Relaxed structures from a DFT study of interstitial Ru in LiNbO3 (R3c)

They can include metastable forms and reference structures, such as a clean host or a free molecule. Learned potentials proposed many of the starting structures, and made any amorphous part.

A periodic cell (Li38Nb38O114Ru, charge +3, atomic moments summing to 1 μB), relaxed in r2SCAN:
191
Lattice="7.7065 10.3818 4.6279 12.8441 -1.4831 -4.6279 -5.1376 11.8649 -4.6279" pbc="T T T"
Li 7.711 10.374 -9.244
O 8.393 8.957 -7.682
O 6.137 10.504 -7.681
O 8.613 11.698 -7.67
Li 5.139 8.9 -6.972
Li 10.265 8.892 -6.94
Li 7.698 13.352 -6.93
Nb 7.738 10.418 -6.268
Nb 10.284 5.913 -6.23
Nb 2.575 10.41 -6.229
Nb 10.264 14.819 -6.227
O 12.173 3.023 -5.361
O 6.835 5.749 -5.352
O 11.974 5.745 -5.363
O 4.473 7.473 -5.375
O 9.61 7.467 -5.359
O 1.57 9.034 -5.378
O 6.736 9.014 -5.365
O 11.845 9.025 -5.368
O -0.895 10.216 -5.359
O 4.26 10.218 -5.374
O 9.387 10.2 -5.36
O 1.884 11.942 -5.353
O 7.031 11.92 -5.362
O 12.158 11.921 -5.363
O 4.14 13.464 -5.35
O 9.293 13.475 -5.355
O 6.822 14.639 -5.366
O 11.954 14.662 -5.384
O 9.293 4.562 -5.348
O 9.607 16.367 -5.331
O 11.846 17.932 -5.334
Li 2.569 7.415 -4.989
Li 12.788 7.43 -4.661
Li 10.261 2.944 -4.625
Li 7.74 7.394 -4.643
Li 0.006 11.893 -4.639
Li 5.136 11.876 -4.621
Li 10.274 11.867 -4.609
Li 7.716 16.317 -4.63
Li 12.842 16.322 -4.629
Nb 12.804 4.379 -3.965
Nb 5.25 8.923 -4.006
Nb -0.056 8.964 -3.989
Nb 10.269 -0.004 -3.923
Nb 7.719 4.448 -3.909
Nb 10.288 8.883 -3.938
Nb -2.555 13.37 -3.941
Nb 2.568 13.359 -3.912
Nb 7.695 13.351 -3.906
Nb 12.853 13.354 -3.919
Nb 15.42 17.781 -3.906
Nb 10.278 17.796 -3.846
O 8.593 -0.178 -3.054
O 10.957 1.54 -3.055
O 13.845 3.089 -3.051
O 3.319 5.967 -3.119
O 13.636 5.978 -3.071
O 0.96 7.499 -3.116
O 11.296 7.523 -3.068
O 8.596 8.718 -3.054
O 3.458 8.803 -3.117
O 5.829 10.44 -3.05
O -1.571 11.99 -3.051
O 8.703 11.985 -3.051
O 13.851 11.983 -3.06
O 11.174 13.162 -3.051
O -1.882 14.929 -3.075
O 3.456 17.61 -3.059
O 5.823 1.551 -3.036
O 3.562 3.085 -3.049
O 8.714 3.086 -3.041
O 6.039 4.265 -3.04
O 11.182 4.277 -3.043
O 8.394 5.999 -3.041
O 6.111 7.542 -3.042
O -1.672 8.718 -3.048
O 13.743 8.728 -3.045
O 0.691 10.421 -3.039
O 10.963 10.426 -3.042
O 16.112 10.417 -3.033
O 3.568 11.995 -3.044
O 0.89 13.164 -3.037
O 6.022 13.164 -3.034
O 16.301 13.157 -3.04
O 3.252 14.899 -3.041
O 8.384 14.887 -3.044
O 13.538 14.891 -3.049
O 0.977 16.429 -3.041
O 6.132 16.426 -3.048
O 11.268 16.422 -3.018
O 16.418 16.428 -3.035
O 8.593 17.624 -3.016
O 13.743 17.609 -3.045
O 10.973 19.339 -3.017
Li 5.186 5.902 -2.358
Li 2.577 10.449 -2.354
Li 7.711 1.49 -2.308
Li -0.031 5.914 -2.346
Li 10.287 5.93 -2.303
Li 7.712 10.398 -2.306
Li 12.851 10.395 -2.298
Li -0.002 14.832 -2.3
Li 5.134 14.826 -2.304
Li 10.284 14.827 -2.337
Li 15.424 14.827 -2.305
Li 7.707 19.277 -2.333
Nb 2.606 7.432 -2.066
Li 15.4 5.949 -1.828
Nb 0 2.927 -1.627
Nb 10.275 2.949 -1.595
Nb 5.156 2.973 -1.609
Nb 7.749 7.447 -1.638
Nb 12.842 7.436 -1.598
Nb 18.002 7.402 -1.608
Nb 10.29 11.828 -1.631
Nb -0.041 11.882 -1.636
Nb 5.121 11.871 -1.605
Nb 15.404 11.88 -1.589
Nb 2.591 16.316 -1.591
Nb 7.684 16.3 -1.598
Nb 12.869 16.297 -1.599
Nb 5.105 20.768 -1.629
O 11.858 6.054 -0.75
O 17.292 8.944 -0.762
O 1.892 0.063 -0.728
O 4.147 1.618 -0.728
O 1.678 2.778 -0.742
O 6.819 2.801 -0.721
O 4.453 4.524 -0.741
O 9.61 4.51 -0.741
O 1.628 6.059 -0.747
O 6.711 6.056 -0.744
O 9.385 7.246 -0.732
O 14.506 7.233 -0.694
O 4.222 7.286 -0.746
O 1.84 8.874 -0.722
O 7.029 8.957 -0.743
O 12.16 8.957 -0.73
O 4.119 10.489 -0.747
O 9.275 10.503 -0.73
O 14.41 10.507 -0.737
O 19.563 10.49 -0.737
O 1.674 11.66 -0.736
O 6.799 11.675 -0.729
O 11.947 11.687 -0.732
O 17.088 11.676 -0.738
O 4.444 13.4 -0.719
O 9.581 13.395 -0.735
O 14.73 13.416 -0.72
O 6.7 14.935 -0.723
O 11.86 14.936 -0.745
O 1.572 14.959 -0.74
O 4.257 16.133 -0.717
O 9.377 16.12 -0.746
O 1.896 17.863 -0.739
O 7.011 17.855 -0.741
O 4.144 19.407 -0.733
O 1.664 20.585 -0.731
Li 5.165 8.938 -0.057
Li 2.591 4.392 -0.049
Li 7.751 4.439 -0.002
Li 10.279 8.906 0.019
Li 15.415 8.895 -0.004
Li 7.679 13.331 -0.008
Li 12.854 13.347 0.009
Li 2.559 13.378 -0.001
Li 5.137 17.793 0.011
Ru 2.55 7.384 0.436
Nb 5.253 5.916 0.64
Nb 10.245 14.737 0.634
Nb 10.282 5.923 0.71
Nb 7.685 10.378 0.694
Nb 12.852 10.387 0.719
Nb 2.529 10.472 0.66
Nb 5.136 14.822 0.721
O 3.416 5.896 1.524
O 3.458 8.887 1.514
O 5.992 10.177 1.55
O 5.822 7.459 1.577
O 10.954 7.473 1.58
O 8.685 9.024 1.588
O 13.841 9.027 1.585
O 11.167 10.203 1.579
O 8.382 11.921 1.576
O 6.138 13.461 1.59
O 8.614 14.663 1.59
O 5.82 16.367 1.592
Li 7.716 7.403 2.327
Li 5.144 11.854 2.33
Li 10.281 11.855 2.318

A periodic cell (Li16Nb16O48Ru, charge +3, atomic moments summing to 1 μB), relaxed in r2SCAN:
81
Lattice="-5.1376 -8.8986 0 -10.2753 0 0 -5.1376 -2.9662 -9.2559" pbc="T T T"
Ru -12.763 -7.42 -8.781
Nb -12.85 -10.466 -8.576
Nb -17.95 -10.379 -8.578
Nb -10.237 -5.962 -8.554
Nb -15.46 -5.867 -8.57
O -9.361 -10.596 -7.679
O -14.503 -10.538 -7.694
O -17.293 -8.843 -7.673
O -9.296 -7.332 -7.679
O -6.786 -6.141 -7.663
O -14.694 -4.407 -7.674
O -9.599 -4.401 -7.685
O -11.831 -2.847 -7.667
O -6.697 -2.838 -7.663
O -12.092 -8.866 -7.57
O -14.397 -7.309 -7.612
O -11.936 -6.016 -7.521
Li -7.712 -4.465 -7.077
Li -15.402 -8.923 -6.933
Li -10.213 -8.933 -6.912
Li -12.86 -4.405 -6.919
Nb -10.307 -2.995 -6.273
Nb -5.081 -2.922 -6.254
Nb -7.683 -7.478 -6.24
Nb -12.819 -7.403 -6.044
O -16.061 -10.324 -5.355
O -8.412 -5.906 -5.425
O -6.084 -4.369 -5.434
O -8.576 -3.131 -5.425
O -10.924 -10.34 -5.33
O -13.793 -8.804 -5.267
O -8.699 -8.814 -5.342
O -16.311 -7.63 -5.334
O -11.258 -4.309 -5.319
O -13.712 -3.16 -5.333
O -11.137 -7.562 -5.224
O -13.557 -5.883 -5.224
Li -15.444 -5.976 -4.652
Li -10.24 -5.883 -4.606
Li -12.815 -1.5 -4.626
Li -7.658 -1.501 -4.638
Nb -7.66 -4.445 -4.19
Nb -15.415 -8.99 -3.916
Nb -10.204 -8.899 -3.888
Nb -12.862 -4.424 -3.884
O -6.693 -5.751 -3.067
O -9.276 -4.709 -3.053
O -11.913 -9.141 -3.017
O -6.8 -9.097 -3.026
O -14.73 -7.378 -3.032
O -11.818 -5.783 -3.003
O -7.081 -2.99 -3.043
O -12.129 -2.895 -3.016
O -9.301 -1.411 -2.969
O -4.108 -1.387 -2.998
O -9.528 -7.414 -2.941
O -4.225 -4.57 -2.945
Li -7.616 -7.441 -2.415
Li -10.264 -3.058 -2.43
Li -5.173 -2.938 -2.369
Li -12.803 -7.443 -2.334
Li -7.717 -4.562 -1.782
Nb -5.086 -6.032 -1.696
Nb -10.301 -5.919 -1.642
Nb -7.654 -1.461 -1.646
Nb -2.557 -1.518 -1.611
O -6.003 -1.726 -0.753
O -13.502 -8.874 -0.722
O -8.354 -8.84 -0.716
O -11.241 -7.303 -0.726
O -6.14 -7.274 -0.739
O -13.73 -6.132 -0.726
O -8.537 -5.935 -0.667
O -10.909 -4.377 -0.741
O -5.96 -4.448 -0.698
O -3.524 -2.853 -0.677
O -11.117 -1.673 -0.709
O -8.515 -2.99 -0.644
Li -15.376 -8.877 -0.012
Li -12.826 -4.482 -0.007
Li -5.132 -0.039 -0.032

A periodic cell (Li16Nb16O48Ru, charge +6, atomic moments summing to 1.9 μB), relaxed in r2SCAN:
81
Lattice="-5.1376 -8.8986 0 -10.2753 0 0 -5.1376 -2.9662 -9.2559" pbc="T T T"
Li -12.761 -7.397 -9.244
Ru -15.415 -8.88 -8.739
Nb -18.118 -10.545 -8.647
Nb -12.66 -10.421 -8.607
Nb -15.452 -5.755 -8.603
Nb -10.261 -5.93 -8.519
O -14.601 -10.302 -7.723
O -16.991 -8.927 -7.71
O -12.2 -8.869 -7.655
O -14.563 -7.462 -7.705
O -9.207 -7.278 -7.655
O -11.946 -6.178 -7.652
O -6.767 -6.189 -7.666
O -9.625 -4.352 -7.654
O -11.826 -2.78 -7.668
O -9.414 -10.549 -7.649
O -14.673 -4.366 -7.64
O -6.704 -2.898 -7.649
Li -10.235 -8.845 -6.991
Li -12.791 -4.513 -6.973
Li -7.768 -4.453 -6.978
Li -15.389 -8.895 -6.352
Nb -12.827 -7.439 -6.196
Nb -7.695 -7.39 -6.179
Nb -10.3 -2.976 -6.197
Nb -5.129 -2.987 -6.247
O -8.688 -8.813 -5.427
O -13.531 -5.872 -5.406
O -8.591 -3.157 -5.394
O -11.004 -10.362 -5.35
O -16.05 -10.332 -5.279
O -13.84 -8.752 -5.265
O -16.324 -7.627 -5.262
O -11.158 -7.635 -5.346
O -8.377 -5.87 -5.323
O -6.094 -4.359 -5.34
O -11.285 -4.321 -5.342
O -13.735 -3.11 -5.328
Li -10.288 -5.946 -5.25
Li -17.928 -10.318 -4.657
Li -7.792 -1.5 -4.67
Li -15.365 -6.006 -4.647
Nb -10.32 -9.052 -4.022
Nb -12.916 -4.362 -3.987
Nb -7.59 -4.438 -3.986
Nb -15.398 -8.905 -3.795
O -9.444 -7.428 -3.137
O -11.926 -5.908 -3.115
O -9.386 -4.55 -3.053
O -11.872 -9.069 -2.982
O -6.811 -9.13 -2.97
O -14.75 -7.346 -2.954
O -6.745 -5.77 -2.983
O -4.263 -4.641 -3.033
O -12.167 -2.986 -2.978
O -6.991 -2.894 -3.038
O -9.245 -1.368 -2.965
O -4.126 -1.401 -3.045
Li -12.905 -7.499 -2.407
Li -7.581 -7.455 -2.39
Li -10.293 -2.904 -2.382
Li -5.119 -2.978 -2.257
Nb -10.265 -6.02 -2.247
Nb -5.07 -5.847 -1.609
Nb -7.653 -1.608 -1.627
Nb -2.673 -1.47 -1.62
O -13.495 -8.843 -0.743
O -8.407 -8.847 -0.664
O -6.165 -7.27 -0.732
O -11.155 -7.179 -0.686
O -8.757 -6.087 -0.652
O -5.809 -4.379 -0.703
O -8.686 -2.876 -0.66
O -3.586 -2.849 -0.715
O -11.179 -1.721 -0.718
O -6.024 -1.682 -0.693
O -13.716 -6.087 -0.649
O -10.878 -4.55 -0.637
Li -15.43 -8.91 -0.235
Li -2.646 -4.385 -0.012
Li -5.151 -0.065 -0.018

A periodic cell (Li16Nb16O48Ru, charge +5, atomic moments summing to 2.8 μB), relaxed in r2SCAN:
81
Lattice="-5.1376 -8.8986 0 -10.2753 0 0 -5.1376 -2.9662 -9.2559" pbc="T T T"
Li -17.923 -7.352 -9.249
Li -15.37 -3.025 -9.244
Ru -10.257 -2.958 -8.797
Nb -12.662 -10.339 -8.563
Nb -18.07 -10.248 -8.554
Nb -10.324 -6.092 -8.552
Nb -15.384 -5.922 -8.542
O -6.805 -6.142 -7.653
O -14.516 -10.607 -7.6
O -9.361 -10.574 -7.618
O -17.252 -8.85 -7.631
O -12.148 -8.834 -7.62
O -14.391 -7.29 -7.639
O -9.279 -7.281 -7.603
O -11.956 -6.065 -7.642
O -14.729 -4.382 -7.636
O -9.604 -4.35 -7.598
O -6.719 -2.864 -7.642
O -11.783 -2.829 -7.595
Li -7.71 -4.481 -7.092
Li -10.254 -8.904 -6.995
Li -15.399 -8.885 -6.933
Li -12.848 -4.446 -6.926
Nb -12.908 -7.406 -6.215
Nb -7.642 -7.343 -6.212
Nb -5.105 -3.03 -6.206
Nb -10.255 -2.959 -5.927
O -10.972 -10.345 -5.391
O -8.655 -8.794 -5.396
O -11.165 -7.565 -5.387
O -13.848 -8.758 -5.307
O -16.281 -7.585 -5.275
O -13.516 -5.856 -5.288
O -8.358 -5.869 -5.295
O -6.111 -4.357 -5.276
O -13.731 -3.173 -5.304
O -16.135 -10.314 -5.209
O -11.217 -4.37 -5.198
O -8.559 -3.077 -5.182
Li -12.811 -10.303 -4.614
Li -10.217 -5.97 -4.616
Li -15.391 -5.929 -4.633
Li -2.622 -1.504 -4.631
Nb -10.247 -8.885 -4.189
Nb -15.457 -8.833 -3.861
Nb -12.855 -4.531 -3.87
Nb -7.596 -4.421 -3.879
O -11.851 -9.154 -3.021
O -9.677 -7.408 -3.017
O -14.691 -7.331 -2.97
O -6.688 -5.831 -2.96
O -9.336 -4.66 -2.98
O -4.252 -4.619 -2.963
O -12.171 -2.915 -2.986
O -9.267 -1.322 -2.97
O -4.116 -1.261 -3.017
O -6.791 -9.006 -2.896
O -11.896 -5.832 -2.899
O -6.958 -2.951 -2.896
Li -7.766 -7.385 -2.462
Li -12.806 -7.492 -2.405
Li -5.069 -2.918 -2.414
Li -10.254 -2.968 -2.275
Li -10.274 -8.911 -1.818
Nb -10.172 -5.843 -1.666
Nb -2.536 -1.598 -1.671
Nb -7.795 -1.437 -1.661
Nb -5.121 -5.933 -1.632
O -13.462 -8.811 -0.689
O -6.09 -7.317 -0.664
O -8.589 -6.174 -0.682
O -13.709 -6.081 -0.666
O -10.925 -4.417 -0.686
O -5.831 -4.389 -0.67
O -8.684 -2.819 -0.694
O -3.597 -2.801 -0.674
O -11.191 -1.673 -0.676
O -8.617 -8.894 -0.602
O -11.088 -7.479 -0.611
O -5.943 -1.419 -0.603
Li -7.756 -4.439 0.001

A periodic cell (Li16Nb16O48Ru, charge +4, atomic moments summing to 1.9 μB), relaxed in r2SCAN:
81
Lattice="-5.1376 -8.8986 0 -10.2753 0 0 -5.1376 -2.9662 -9.2559" pbc="T T T"
Li -10.27 -2.971 -9.228
Nb -17.86 -10.323 -8.823
Nb -15.418 -5.909 -8.588
Nb -10.39 -5.856 -8.575
Nb -12.889 -10.39 -8.543
O -17.397 -8.857 -7.655
O -14.447 -7.301 -7.654
O -12.011 -6.099 -7.656
O -6.842 -6.096 -7.667
O -9.682 -4.344 -7.657
O -14.536 -10.52 -7.629
O -9.409 -10.382 -7.595
O -12.071 -8.831 -7.638
O -9.408 -7.332 -7.649
O -14.734 -4.367 -7.637
O -6.708 -2.805 -7.643
O -11.946 -2.724 -7.625
Li -12.815 -4.404 -6.956
Li -7.798 -4.383 -6.966
Li -15.476 -8.914 -6.948
Ru -10.256 -8.9 -6.718
Li -17.97 -10.362 -6.272
Nb -7.659 -7.285 -6.275
Nb -13.008 -7.369 -6.249
Nb -5.155 -3.082 -6.245
Nb -10.306 -2.948 -6.211
O -10.973 -10.28 -5.4
O -8.712 -8.827 -5.399
O -11.143 -7.641 -5.447
O -16.23 -10.303 -5.345
O -13.887 -8.759 -5.339
O -16.353 -7.57 -5.335
O -13.559 -5.856 -5.32
O -8.441 -5.852 -5.348
O -11.324 -4.293 -5.347
O -6.149 -4.342 -5.316
O -8.632 -3.129 -5.343
O -13.746 -3.022 -5.337
Li -12.888 -10.357 -4.668
Li -10.326 -5.905 -4.689
Li -5.156 -5.935 -4.514
Li -2.604 -1.5 -4.183
Nb -15.479 -8.894 -3.893
Nb -12.859 -4.416 -3.881
Nb -7.731 -4.406 -3.909
Nb -10.296 -8.892 -3.788
O -4.277 -4.613 -3.06
O -6.862 -9.089 -2.987
O -11.995 -9.031 -3.02
O -14.812 -7.341 -3.046
O -9.583 -7.341 -3.032
O -11.864 -5.784 -3.036
O -6.766 -5.773 -3.022
O -9.429 -4.586 -3.027
O -12.211 -2.884 -2.954
O -7.061 -2.867 -3.039
O -9.321 -1.346 -3.026
O -4.19 -1.357 -2.944
Li -12.927 -7.343 -2.504
Li -10.323 -2.917 -2.361
Li -7.695 -7.415 -2.309
Li -5.187 -2.989 -2.319
Nb -5.207 -5.898 -1.608
Nb -10.226 -5.825 -1.65
Nb -7.779 -1.461 -1.619
Nb -2.597 -1.485 -1.496
O -11.226 -7.308 -0.772
O -13.756 -6.082 -0.775
O -13.608 -8.833 -0.696
O -8.415 -8.815 -0.658
O -6.169 -7.254 -0.713
O -8.631 -6.071 -0.682
O -10.988 -4.381 -0.683
O -5.851 -4.343 -0.739
O -8.737 -2.837 -0.707
O -11.178 -1.634 -0.652
O -6.098 -1.631 -0.706
O -3.577 -2.831 -0.629
Li -5.198 -8.841 -0.034
Li -7.702 -4.424 -0.036
Li -2.622 -4.442 -0.035

A periodic cell (Li16Nb16O48Ru, charge +5, net moment 3 μB), relaxed in HSE06:
81
Lattice="-5.1376 -8.8986 0 -10.2753 0 0 -5.1376 -2.9662 -9.2559" pbc="T T T"
Nb -12.917 -10.317 -8.553
Nb -10.333 -6.051 -8.576
Nb -18.038 -10.338 -8.541
Nb -15.38 -5.891 -8.442
O -9.392 -10.598 -7.674
O -17.397 -8.838 -7.661
O -9.618 -4.44 -7.69
O -11.866 -2.799 -7.716
O -14.527 -10.541 -7.625
O -12.253 -8.829 -7.629
O -9.327 -7.251 -7.6
O -14.436 -7.239 -7.579
O -11.934 -6.147 -7.612
O -6.798 -6.133 -7.586
O -6.751 -2.746 -7.626
O -14.786 -4.4 -7.543
Li -15.488 -8.883 -7.029
Li -10.298 -8.923 -7.034
Li -12.863 -4.41 -7.02
Li -7.701 -4.438 -6.938
Nb -10.278 -3.126 -6.505
Nb -12.852 -7.412 -6.275
Nb -7.66 -7.32 -6.269
Nb -5.298 -2.881 -6.285
O -16.285 -10.391 -5.276
O -10.947 -10.288 -5.34
O -8.602 -8.882 -5.292
O -13.878 -8.732 -5.316
O -16.372 -7.644 -5.32
O -11.214 -7.616 -5.329
O -13.507 -5.857 -5.346
O -8.369 -5.918 -5.306
O -11.317 -4.205 -5.349
O -6.215 -4.2 -5.333
O -8.799 -3.155 -5.312
O -13.754 -2.949 -5.285
Li -10.273 -5.875 -4.659
Li -5.255 -5.871 -4.658
Li -7.732 -1.543 -4.679
Ru -2.582 -1.462 -4.436
Nb -15.294 -8.837 -3.951
Nb -12.931 -4.587 -3.964
Li -10.3 -2.987 -3.977
Nb -10.411 -8.776 -3.924
Nb -7.741 -4.418 -3.882
O -6.867 -9.155 -3.126
O -12.207 -2.838 -3.138
O -4.085 -1.312 -3.118
O -11.941 -9.095 -2.993
O -14.807 -7.378 -2.984
O -9.685 -7.346 -3.021
O -11.886 -5.719 -3.003
O -6.739 -5.724 -3.017
O -9.431 -4.558 -3.028
O -4.246 -4.64 -3.035
O -7.135 -2.889 -3.021
O -9.399 -1.372 -3.026
Li -7.756 -7.378 -2.378
Li -5.189 -2.958 -2.402
Li -12.862 -7.4 -2.208
Li -10.263 -2.931 -1.874
Nb -10.313 -5.87 -1.565
Nb -5.194 -5.939 -1.579
Nb -7.734 -1.483 -1.552
Nb -2.599 -1.472 -1.447
O -13.502 -8.844 -0.736
O -8.41 -8.848 -0.681
O -11.334 -7.181 -0.733
O -6.207 -7.229 -0.715
O -13.84 -6.138 -0.705
O -8.674 -6.124 -0.689
O -10.92 -4.362 -0.66
O -5.823 -4.395 -0.685
O -3.583 -2.822 -0.694
O -6.104 -1.706 -0.706
O -8.755 -2.768 -0.623
O -11.237 -1.662 -0.629
Li -10.39 -8.864 -0.215
Li -7.766 -4.439 -0.086
Li -5.141 -8.837 -0.049
Li -12.836 -4.478 -0.042

A periodic cell (Li16Nb16O48Ru, charge +4, net moment 2 μB), relaxed in HSE06:
81
Lattice="-5.1376 -8.8986 0 -10.2753 0 0 -5.1376 -2.9662 -9.2559" pbc="T T T"
Nb -10.34 -6.032 -8.578
Nb -18.038 -10.338 -8.543
Nb -12.898 -10.333 -8.539
Nb -15.419 -5.902 -8.434
O -9.393 -10.597 -7.676
O -17.397 -8.843 -7.658
O -9.623 -4.428 -7.691
O -11.873 -2.799 -7.713
O -14.531 -10.535 -7.629
O -12.246 -8.83 -7.634
O -14.434 -7.243 -7.586
O -9.324 -7.237 -7.62
O -11.934 -6.138 -7.619
O -6.801 -6.146 -7.592
O -14.8 -4.403 -7.562
O -6.755 -2.748 -7.638
Li -15.49 -8.874 -7.011
Li -10.292 -8.918 -7.008
Li -12.881 -4.408 -7.007
Li -7.694 -4.456 -6.941
Nb -10.277 -3.103 -6.496
Nb -12.872 -7.419 -6.267
Nb -7.707 -7.374 -6.223
Nb -5.252 -2.894 -6.249
O -16.25 -10.401 -5.266
O -10.963 -10.295 -5.347
O -8.66 -8.818 -5.316
O -13.882 -8.727 -5.314
O -16.369 -7.644 -5.329
O -11.221 -7.61 -5.333
O -13.505 -5.867 -5.345
O -8.375 -5.908 -5.312
O -11.311 -4.205 -5.349
O -6.224 -4.213 -5.339
O -8.794 -3.152 -5.311
O -13.798 -3.03 -5.316
Li -10.284 -5.874 -4.663
Li -5.247 -5.88 -4.672
Li -7.736 -1.529 -4.67
Ru -2.555 -1.492 -4.41
Nb -12.928 -4.561 -3.961
Li -10.29 -2.99 -3.974
Nb -15.33 -8.836 -3.932
Nb -10.392 -8.776 -3.943
Nb -7.735 -4.422 -3.891
O -6.842 -9.114 -3.091
O -12.175 -2.874 -3.102
O -4.076 -1.321 -3.135
O -11.924 -9.104 -3.003
O -14.801 -7.371 -2.986
O -9.685 -7.344 -3.022
O -11.888 -5.722 -3.015
O -6.739 -5.729 -3.019
O -9.427 -4.558 -3.034
O -4.246 -4.638 -3.034
O -7.128 -2.897 -3.024
O -9.382 -1.366 -3.029
Li -7.754 -7.381 -2.374
Li -5.184 -2.945 -2.396
Li -12.853 -7.404 -2.225
Li -10.274 -2.926 -1.874
Nb -10.308 -5.873 -1.569
Nb -5.19 -5.931 -1.58
Nb -7.74 -1.486 -1.559
Nb -2.588 -1.463 -1.471
O -13.505 -8.841 -0.741
O -8.406 -8.844 -0.692
O -11.333 -7.183 -0.736
O -6.199 -7.223 -0.713
O -13.837 -6.129 -0.703
O -8.678 -6.123 -0.698
O -10.925 -4.363 -0.667
O -5.823 -4.39 -0.693
O -3.582 -2.805 -0.707
O -6.102 -1.698 -0.712
O -8.753 -2.766 -0.636
O -11.235 -1.66 -0.626
Li -10.381 -8.862 -0.215
Li -7.772 -4.436 -0.073
Li -5.141 -8.842 -0.028
Li -12.839 -4.46 -0.021

A periodic cell (Li16Nb16O48Ru, charge +3, net moment 1 μB), relaxed in HSE06:
81
Lattice="-5.1376 -8.8986 0 -10.2753 0 0 -5.1376 -2.9662 -9.2559" pbc="T T T"
Nb -17.864 -10.331 -8.83
Nb -12.882 -10.385 -8.561
Nb -15.397 -5.896 -8.563
Nb -10.348 -5.917 -8.552
O -14.486 -10.571 -7.652
O -17.416 -8.902 -7.673
O -14.414 -7.258 -7.664
O -9.379 -7.306 -7.658
O -6.802 -6.176 -7.678
O -11.97 -6.15 -7.689
O -9.707 -4.398 -7.663
O -6.695 -2.768 -7.69
O -11.91 -2.703 -7.658
O -9.339 -10.505 -7.644
O -12.11 -8.892 -7.614
O -14.794 -4.425 -7.612
Li -15.451 -8.906 -6.989
Li -12.827 -4.41 -7.008
Li -7.729 -4.398 -6.999
Ru -10.273 -8.968 -6.69
Li -17.935 -10.383 -6.318
Nb -12.966 -7.372 -6.257
Nb -7.682 -7.323 -6.3
Nb -5.151 -2.934 -6.27
Nb -10.308 -2.963 -6.237
O -16.17 -10.338 -5.37
O -8.72 -8.839 -5.409
O -13.898 -8.702 -5.359
O -16.413 -7.631 -5.353
O -11.179 -7.642 -5.425
O -8.376 -5.896 -5.366
O -11.337 -4.252 -5.37
O -6.173 -4.239 -5.369
O -13.789 -3.042 -5.354
O -11.019 -10.321 -5.31
O -13.494 -5.881 -5.338
O -8.69 -3.165 -5.343
Li -12.943 -10.351 -4.663
Li -10.296 -5.893 -4.702
Li -5.157 -5.903 -4.619
Li -2.64 -1.47 -4.211
Nb -7.681 -4.398 -3.952
Nb -15.47 -8.895 -3.911
Nb -12.853 -4.409 -3.903
Nb -10.319 -8.882 -3.808
O -14.843 -7.365 -3.067
O -11.85 -5.72 -3.052
O -6.725 -5.723 -3.056
O -4.226 -4.646 -3.077
O -9.302 -1.294 -3.051
O -6.813 -9.124 -2.997
O -11.959 -9.049 -2.985
O -9.63 -7.364 -3.042
O -9.355 -4.652 -3.047
O -12.252 -2.897 -2.978
O -7.109 -2.895 -3.034
O -4.188 -1.293 -2.951
Li -12.913 -7.329 -2.53
Li -7.694 -7.408 -2.363
Li -10.295 -2.924 -2.393
Li -5.165 -2.979 -2.33
Nb -10.21 -5.811 -1.666
Nb -5.196 -5.906 -1.627
Nb -7.756 -1.47 -1.606
Nb -2.586 -1.485 -1.513
O -11.252 -7.245 -0.784
O -13.783 -6.127 -0.797
O -5.792 -4.375 -0.755
O -13.558 -8.863 -0.704
O -8.361 -8.84 -0.673
O -6.174 -7.21 -0.745
O -8.653 -6.107 -0.695
O -10.929 -4.405 -0.715
O -8.76 -2.788 -0.717
O -3.591 -2.785 -0.66
O -6.137 -1.688 -0.702
O -11.225 -1.678 -0.648
Li -7.701 -4.403 -0.072
Li -2.592 -4.434 -0.084
Li -5.188 -8.828 -0.05
Li -5.126 -0.02 -0.022

A periodic cell (Li16Nb16O48Ru, charge +2), relaxed in HSE06:
81
Lattice="-5.1376 -8.8986 0 -10.2753 0 0 -5.1376 -2.9662 -9.2559" pbc="T T T"
Nb -17.873 -10.34 -8.84
Nb -12.88 -10.366 -8.556
Nb -10.343 -5.911 -8.56
Nb -15.423 -5.902 -8.528
O -14.492 -10.57 -7.657
O -9.315 -10.537 -7.658
O -17.422 -8.903 -7.682
O -14.413 -7.245 -7.664
O -6.804 -6.196 -7.663
O -11.965 -6.148 -7.692
O -9.696 -4.403 -7.667
O -6.709 -2.773 -7.701
O -11.903 -2.712 -7.671
O -12.136 -8.887 -7.62
O -9.398 -7.312 -7.638
O -14.815 -4.416 -7.609
Li -15.453 -8.875 -6.995
Li -12.858 -4.42 -7.005
Li -7.695 -4.429 -6.994
Ru -10.274 -8.96 -6.601
Li -17.934 -10.401 -6.319
Nb -7.751 -7.4 -6.275
Nb -5.143 -2.832 -6.309
Nb -12.913 -7.387 -6.249
Nb -10.307 -2.962 -6.248
O -16.163 -10.345 -5.375
O -13.883 -8.7 -5.363
O -16.407 -7.641 -5.368
O -13.494 -5.878 -5.359
O -8.38 -5.926 -5.363
O -11.34 -4.249 -5.379
O -6.196 -4.213 -5.379
O -13.805 -3.036 -5.356
O -11.081 -10.319 -5.269
O -8.621 -8.908 -5.325
O -11.193 -7.566 -5.34
O -8.702 -3.166 -5.341
Li -10.29 -5.867 -4.668
Li -5.163 -5.895 -4.688
Li -12.967 -10.351 -4.635
Li -2.638 -1.474 -4.207
Nb -7.635 -4.399 -3.992
Nb -15.476 -8.874 -3.931
Nb -12.865 -4.413 -3.92
Nb -10.306 -8.877 -3.839
O -14.833 -7.36 -3.073
O -11.857 -5.713 -3.055
O -6.719 -5.734 -3.062
O -9.347 -4.662 -3.064
O -4.233 -4.644 -3.082
O -9.295 -1.282 -3.065
O -11.938 -9.055 -2.977
O -6.798 -9.124 -2.991
O -9.622 -7.367 -3.021
O -12.257 -2.902 -2.993
O -7.114 -2.904 -3.027
O -4.186 -1.298 -2.942
Li -12.892 -7.341 -2.536
Li -7.699 -7.412 -2.354
Li -10.291 -2.924 -2.392
Li -5.167 -2.97 -2.339
Nb -10.195 -5.799 -1.686
Nb -5.196 -5.905 -1.634
Nb -7.761 -1.477 -1.617
Nb -2.595 -1.486 -1.517
O -11.255 -7.233 -0.785
O -13.786 -6.118 -0.798
O -5.797 -4.378 -0.759
O -13.559 -8.855 -0.722
O -8.361 -8.841 -0.683
O -6.169 -7.213 -0.748
O -8.646 -6.103 -0.696
O -10.922 -4.402 -0.722
O -8.759 -2.775 -0.722
O -3.588 -2.8 -0.653
O -11.235 -1.684 -0.656
O -6.135 -1.694 -0.7
Li -5.189 -8.848 -0.054
Li -12.846 -4.438 -0.064
Li -7.718 -4.391 -0.06
Li -10.269 -8.903 -0.044
